Relaxed structures: SrMgPdAg

In SrMgPdAg, one Pd atom in 8 was replaced by Ni, Cu or Pt. All runs used one cell of 32 atoms, in which the atoms and the lattice relaxed.

SrMgPdAg (R3m), relaxed in PBEsol:
{"group": "R3m", "cell": {"a": 4.592, "c": 15.654}, "sites": [["Ag", "3a", 0, 0, 0.2026], ["Mg", "3a", 0, 0, 0.4906], ["Pd", "3a", 0, 0, 0.8004], ["Sr", "3a", 0, 0, 0.9996]]}

SrMgPdAg (R3m), relaxed in r2SCAN+rVV10:
{"group": "R3m", "cell": {"a": 4.599, "c": 15.82}, "sites": [["Ag", "3a", 0, 0, 0.2027], ["Mg", "3a", 0, 0, 0.4902], ["Pd", "3a", 0, 0, 0.8006], ["Sr", "3a", 0, 0, 0.9998]]}

SrMgPdAg (R3m), relaxed in HSE06:
{"group": "R3m", "cell": {"a": 4.647, "c": 16.107}, "sites": [["Ag", "3a", 0, 0, 0.2025], ["Mg", "3a", 0, 0, 0.4895], ["Pd", "3a", 0, 0, 0.8014], ["Sr", "3a", 0, 0, 0.9999]]}

Ni substituting for Pd in SrMgPdAg (R3m), 1 in 8, relaxed in r2SCAN:
{"group": "R3m", "cell": {"a": 9.213, "c": 32.0}, "sites": [["Ag", "3a", 0, 0, 0.3995], ["Ag", "3a", 0, 0, 0.8987], ["Ag", "9b", 0.0002, 0.5001, 0.8989], ["Ag", "9b", 0.1705, 0.3409, 0.7334], ["Mg", "3a", 0, 0, 0.2552], ["Mg", "3a", 0, 0, 0.7538], ["Mg", "9b", 0.0003, 0.5002, 0.2549], ["Mg", "9b", 0.0011, 0.5006, 0.7553], ["Ni", "3a", 0, 0, 0.0937], ["Pd", "3a", 0, 0, 0.6], ["Pd", "9b", 0.0001, 0.5, 0.5995], ["Pd", "9b", 0.1672, 0.3344, 0.4327], ["Sr", "3a", 0, 0, 0.5003], ["Sr", "3a", 0, 0, 0.9998], ["Sr", "9b", 0.0002, 0.5001, 0.5001], ["Sr", "9b", 0.1668, 0.3335, 0.3338]]}

Ni substituting for Pd in SrMgPdAg (R3m), 1 in 8, relaxed in PBEsol:
{"group": "R3m", "cell": {"a": 9.162, "c": 31.323}, "sites": [["Ag", "3a", 0, 0, 0.3991], ["Ag", "3a", 0, 0, 0.8983], ["Ag", "9b", 0.0002, 0.5001, 0.8986], ["Ag", "9b", 0.1701, 0.3402, 0.7329], ["Mg", "3a", 0, 0, 0.2551], ["Mg", "3a", 0, 0, 0.7537], ["Mg", "9b", 0.0002, 0.5001, 0.2546], ["Mg", "9b", 0.0011, 0.5005, 0.7551], ["Ni", "3a", 0, 0, 0.0942], ["Pd", "3a", 0, 0, 0.6005], ["Pd", "9b", 0.0001, 0.5001, 0.6], ["Pd", "9b", 0.1671, 0.3342, 0.4334], ["Sr", "3a", 0, 0, 0.5003], ["Sr", "3a", 0, 0, 0.9999], ["Sr", "9b", 0.1667, 0.3334, 0.8335], ["Sr", "9b", 0.1668, 0.3336, 0.3338]]}

Ni substituting for Pd in SrMgPdAg (R3m), 1 in 8, relaxed in r2SCAN+rVV10:
{"group": "R3m", "cell": {"a": 9.176, "c": 31.66}, "sites": [["Ag", "3a", 0, 0, 0.3991], ["Ag", "3a", 0, 0, 0.8983], ["Ag", "9b", 0.0002, 0.5001, 0.8986], ["Ag", "9b", 0.1703, 0.3406, 0.7329], ["Mg", "3a", 0, 0, 0.2553], ["Mg", "3a", 0, 0, 0.7538], ["Mg", "9b", 0.0003, 0.5001, 0.2548], ["Mg", "9b", 0.0012, 0.5006, 0.7553], ["Ni", "3a", 0, 0, 0.0941], ["Pd", "3a", 0, 0, 0.6004], ["Pd", "9b", 0.0001, 0.5001, 0.5999], ["Pd", "9b", 0.1672, 0.3343, 0.4332], ["Sr", "3a", 0, 0, 0.5003], ["Sr", "3a", 0, 0, 0.9997], ["Sr", "9b", 0.1668, 0.3335, 0.8334], ["Sr", "9b", 0.1668, 0.3336, 0.3338]]}

Ni substituting for Pd in SrMgPdAg (R3m), 1 in 8, relaxed in HSE06:
{"group": "R3m", "cell": {"a": 9.268, "c": 32.222}, "sites": [["Ag", "3a", 0, 0, 0.3992], ["Ag", "3a", 0, 0, 0.8985], ["Ag", "9b", 0.0002, 0.5001, 0.8987], ["Ag", "9b", 0.1698, 0.3396, 0.7328], ["Mg", "3a", 0, 0, 0.2557], ["Mg", "3a", 0, 0, 0.7544], ["Mg", "9b", 0.0002, 0.5001, 0.2552], ["Mg", "9b", 0.002, 0.501, 0.7556], ["Ni", "3a", 0, 0, 0.0941], ["Pd", "3a", 0, 0, 0.5999], ["Pd", "9b", 0.0001, 0.5, 0.5995], ["Pd", "9b", 0.167, 0.334, 0.4328], ["Sr", "3a", 0, 0, 0.5002], ["Sr", "3a", 0, 0, 0], ["Sr", "9b", 0.1668, 0.3336, 0.3337], ["Sr", "9b", 0.1668, 0.3336, 0.8333]]}

Cu substituting for Pd in SrMgPdAg (R3m), 1 in 8, relaxed in r2SCAN:
{"group": "R3m", "cell": {"a": 9.236, "c": 31.987}, "sites": [["Ag", "3a", 0, 0, 0.3992], ["Ag", "3a", 0, 0, 0.8989], ["Ag", "9b", 0.0001, 0.5, 0.8989], ["Ag", "9b", 0.1702, 0.3404, 0.7337], ["Cu", "3a", 0, 0, 0.096], ["Mg", "3a", 0, 0, 0.2546], ["Mg", "3a", 0, 0, 0.754], ["Mg", "9b", 0.0006, 0.5003, 0.255], ["Mg", "9b", 0.1683, 0.3366, 0.0881], ["Pd", "3a", 0, 0, 0.5998], ["Pd", "9b", 0, 0.5, 0.5993], ["Pd", "9b", 0.1675, 0.3351, 0.4325], ["Sr", "3a", 0, 0, 0.5002], ["Sr", "3a", 0, 0, 0.999], ["Sr", "9b", 0.0002, 0.5001, 0.0003], ["Sr", "9b", 0.0047, 0.5023, 0.5005]]}

Cu substituting for Pd in SrMgPdAg (R3m), 1 in 8, relaxed in PBEsol:
{"group": "R3m", "cell": {"a": 9.186, "c": 31.296}, "sites": [["Ag", "3a", 0, 0, 0.1013], ["Ag", "3a", 0, 0, 0.6012], ["Ag", "9b", 0.0064, 0.5032, 0.6001], ["Ag", "9b", 0.1667, 0.3334, 0.4349], ["Cu", "3a", 0, 0, 0.9033], ["Mg", "3a", 0, 0, 0.2463], ["Mg", "3a", 0, 0, 0.7457], ["Mg", "9b", 0.003, 0.5015, 0.2454], ["Mg", "9b", 0.167, 0.3339, 0.0785], ["Pd", "3a", 0, 0, 0.3997], ["Pd", "9b", 0, 0.5, 0.4001], ["Pd", "9b", 0.0016, 0.5008, 0.9002], ["Sr", "3a", 0, 0, 0.0007], ["Sr", "3a", 0, 0, 0.4997], ["Sr", "9b", 0.1668, 0.3337, 0.333], ["Sr", "9b", 0.1692, 0.3385, 0.8328]]}

Cu substituting for Pd in SrMgPdAg (R3m), 1 in 8, relaxed in r2SCAN+rVV10:
{"group": "R3m", "cell": {"a": 9.199, "c": 31.648}, "sites": [["Ag", "3a", 0, 0, 0.3988], ["Ag", "3a", 0, 0, 0.8986], ["Ag", "9b", 0.0001, 0.5, 0.8985], ["Ag", "9b", 0.1701, 0.3402, 0.7332], ["Cu", "3a", 0, 0, 0.0964], ["Mg", "3a", 0, 0, 0.2545], ["Mg", "3a", 0, 0, 0.7539], ["Mg", "9b", 0.0006, 0.5003, 0.2549], ["Mg", "9b", 0.1682, 0.3364, 0.0882], ["Pd", "3a", 0, 0, 0.6003], ["Pd", "9b", 0.1667, 0.3334, 0.9331], ["Pd", "9b", 0.1675, 0.335, 0.433], ["Sr", "3a", 0, 0, 0.5002], ["Sr", "3a", 0, 0, 0.9991], ["Sr", "9b", 0.0002, 0.5001, 0.0003], ["Sr", "9b", 0.0045, 0.5022, 0.5004]]}

Cu substituting for Pd in SrMgPdAg (R3m), 1 in 8, relaxed in HSE06:
{"group": "R3m", "cell": {"a": 9.309, "c": 32.139}, "sites": [["Ag", "3a", 0, 0, 0.3987], ["Ag", "3a", 0, 0, 0.8989], ["Ag", "9b", 0.0001, 0.5001, 0.8986], ["Ag", "9b", 0.1699, 0.3398, 0.7334], ["Cu", "3a", 0, 0, 0.097], ["Mg", "3a", 0, 0, 0.2549], ["Mg", "3a", 0, 0, 0.7543], ["Mg", "9b", 0.0007, 0.5004, 0.2553], ["Mg", "9b", 0.1692, 0.3383, 0.0882], ["Pd", "3a", 0, 0, 0.5997], ["Pd", "9b", 0, 0.5, 0.5993], ["Pd", "9b", 0.1677, 0.3353, 0.4325], ["Sr", "3a", 0, 0, 0.5], ["Sr", "3a", 0, 0, 0.999], ["Sr", "9b", 0.0055, 0.5028, 0.5004], ["Sr", "9b", 0.1668, 0.3335, 0.3337]]}

Pt substituting for Pd in SrMgPdAg (R3m), 1 in 8, relaxed in r2SCAN:
{"group": "R3m", "cell": {"a": 9.229, "c": 31.953}, "sites": [["Ag", "3a", 0, 0, 0.399], ["Ag", "3a", 0, 0, 0.8986], ["Ag", "9b", 0.0001, 0.5, 0.8993], ["Ag", "9b", 0.002, 0.501, 0.3986], ["Mg", "3a", 0, 0, 0.2557], ["Mg", "3a", 0, 0, 0.7558], ["Mg", "9b", 0.0018, 0.5009, 0.755], ["Mg", "9b", 0.1669, 0.3338, 0.588], ["Pd", "3a", 0, 0, 0.5991], ["Pd", "9b", 0.0002, 0.5001, 0.5991], ["Pd", "9b", 0.0006, 0.5003, 0.0993], ["Pt", "3a", 0, 0, 0.1004], ["Sr", "3a", 0, 0, 0.0006], ["Sr", "3a", 0, 0, 0.5], ["Sr", "9b", 0.1669, 0.3338, 0.3336], ["Sr", "9b", 0.1699, 0.3398, 0.8329]]}

Pt substituting for Pd in SrMgPdAg (R3m), 1 in 8, relaxed in PBEsol:
{"group": "R3m", "cell": {"a": 9.18, "c": 31.27}, "sites": [["Ag", "3a", 0, 0, 0.1019], ["Ag", "3a", 0, 0, 0.6015], ["Ag", "9b", 0.1667, 0.3335, 0.4344], ["Ag", "9b", 0.1675, 0.3351, 0.935], ["Mg", "3a", 0, 0, 0.2443], ["Mg", "3a", 0, 0, 0.7444], ["Mg", "9b", 0.0005, 0.5002, 0.7456], ["Mg", "9b", 0.1672, 0.3344, 0.5786], ["Pd", "3a", 0, 0, 0.4003], ["Pd", "9b", 0.1668, 0.3336, 0.7336], ["Pd", "9b", 0.1669, 0.3338, 0.2334], ["Pt", "3a", 0, 0, 0.8994], ["Sr", "3a", 0, 0, 0.5], ["Sr", "3a", 0, 0, 0.9995], ["Sr", "9b", 0.0009, 0.5004, 0.9997], ["Sr", "9b", 0.0066, 0.5033, 0.5003]]}

Pt substituting for Pd in SrMgPdAg (R3m), 1 in 8, relaxed in r2SCAN+rVV10:
{"group": "R3m", "cell": {"a": 9.192, "c": 31.606}, "sites": [["Ag", "3a", 0, 0, 0.3986], ["Ag", "3a", 0, 0, 0.8981], ["Ag", "9b", 0.0001, 0.5001, 0.8989], ["Ag", "9b", 0.002, 0.501, 0.3982], ["Mg", "3a", 0, 0, 0.2557], ["Mg", "3a", 0, 0, 0.7559], ["Mg", "9b", 0.0016, 0.5008, 0.7549], ["Mg", "9b", 0.1669, 0.3338, 0.5879], ["Pd", "3a", 0, 0, 0.5996], ["Pd", "9b", 0.0003, 0.5001, 0.5996], ["Pd", "9b", 0.0006, 0.5003, 0.0998], ["Pt", "3a", 0, 0, 0.1006], ["Sr", "3a", 0, 0, 0.0005], ["Sr", "3a", 0, 0, 0.5], ["Sr", "9b", 0.167, 0.334, 0.3336], ["Sr", "9b", 0.1699, 0.3397, 0.833]]}

Pt substituting for Pd in SrMgPdAg (R3m), 1 in 8, relaxed in HSE06:
{"group": "R3m", "cell": {"a": 9.285, "c": 32.172}, "sites": [["Ag", "3a", 0, 0, 0.1018], ["Ag", "3a", 0, 0, 0.6012], ["Ag", "9b", 0, 0.5, 0.101], ["Ag", "9b", 0.1674, 0.3348, 0.9349], ["Mg", "3a", 0, 0, 0.244], ["Mg", "3a", 0, 0, 0.744], ["Mg", "9b", 0.0005, 0.5002, 0.745], ["Mg", "9b", 0.1676, 0.3352, 0.5779], ["Pd", "3a", 0, 0, 0.4007], ["Pd", "9b", 0.1668, 0.3336, 0.7342], ["Pd", "9b", 0.1669, 0.3338, 0.2339], ["Pt", "3a", 0, 0, 0.9001], ["Sr", "3a", 0, 0, 0.5], ["Sr", "3a", 0, 0, 0.9994], ["Sr", "9b", 0.0003, 0.5002, 0.9998], ["Sr", "9b", 0.0071, 0.5036, 0.5006]]}
